Li2PtCl6 (Fm-3m)

Li2PtCl6 was built from K2PtCl6 (Fm-3m) by replacing K by Li.

Structure relaxed by r2SCAN in the program VASP. Also run on that structure: the hybrid HSE06@PBE (GPAW). Relaxed separately: PBEsol (VASP).

Computing times, on virtual CPUs of a shared server
Method | k-points | One run
r2SCAN (VASP) | 4×4×4 | not given
r2SCAN (GPAW) | 4×4×4 | 1.9 min on 2 CPUs
PBEsol (VASP) | 4×4×4 | not given
SCAN (VASP) | 4×4×4 | not given
HSE06@PBE (GPAW) | 3×3×3 | 63 s on 2 CPUs
One run is the wall time to compute the 9-atom cell from scratch, at fixed geometry with those k-points, plus any analysis of its bands, orbitals and charges, which differs between methods.

A machine-learned potential finds that this structure, once disturbed, distorts and gains at least 161 meV per atom. The HSE06@PBE k-mesh misses a band edge, which was reached by a step of 0.44 eV along the r2SCAN bands. Spin-orbit coupling is left out of the properties listed below, though the crystal holds Pt.

Property | Method and value
Band gap (eV) | r2SCAN gives 1.88, HSE06@PBE gives 2.92, PBEsol gives 1.49
Formation energy (eV/atom) | r2SCAN gives −1.091, PBEsol gives −0.967
Volume per atom (Å³) | r2SCAN gives 23.77, PBEsol gives 22.95
Harmonic-mean electron mass (m_e) | r2SCAN gives 0.566, PBEsol gives 0.513
Harmonic-mean hole mass (m_e) | r2SCAN gives 2.10, PBEsol gives 1.97
Long-wavelength refractive index | PBEsol gives 1.95

In r2SCAN the gap is direct; the valence edge is mainly Cl p and Pt d; the conduction edge is mainly Pt d and Cl p.

At 0 K, PBEsol finds it unstable, with imaginary vibration at the zone centre (down to 181i cm⁻¹).

data_Li2PtCl6
_symmetry_space_group_name_H-M 'Fm-3m'
_symmetry_Int_Tables_number 225
_cell_length_a 9.494
_cell_length_b 9.494
_cell_length_c 9.494
_cell_angle_alpha 90
_cell_angle_beta 90
_cell_angle_gamma 90
loop_
_atom_site_label
_atom_site_fract_x
_atom_site_fract_y
_atom_site_fract_z
Cl1 0 0 0.2439
Li1 0.25 0.25 0.25
Pt1 0 0 0

Pt has 6 Cl at 2.32 Å.